Relaxed structures: LiNbO2

Biaxial strain was applied to LiNbO2 in the (11-20) plane. Positive strain is tensile. The atoms and the rest of the lattice relaxed, so that the only stress is the imposed one.

LiNbO2 (P63/mmc), -0.5% biaxial strain in the (11-20) plane, relaxed in PBEsol (VASP):
{"group": "Cmcm", "cell": {"a": 2.897, "b": 4.983, "c": 10.337}, "sites": [["Li", "4a", 0, 0, 0], ["Nb", "4c", 0, 0.334, 0.25], ["O", "8f", 0, 0.3325, 0.6228]]}

LiNbO2 (P63/mmc), +0.5% biaxial strain in the (11-20) plane, relaxed in PBEsol (VASP):
{"group": "Cmcm", "cell": {"a": 2.886, "b": 5.033, "c": 10.441}, "sites": [["Li", "4a", 0, 0, 0], ["Nb", "4c", 0, 0.3325, 0.75], ["O", "8f", 0, 0.3343, 0.1239]]}

LiNbO2 (P63/mmc), +1% biaxial strain in the (11-20) plane, other dimensions held, relaxed in PBEsol (VASP):
{"group": "Cmcm", "cell": {"a": 2.891, "b": 5.058, "c": 10.493}, "sites": [["Li", "4a", 0, 0, 0], ["Nb", "4c", 0, 0.3318, 0.75], ["O", "8f", 0, 0.335, 0.1246]]}
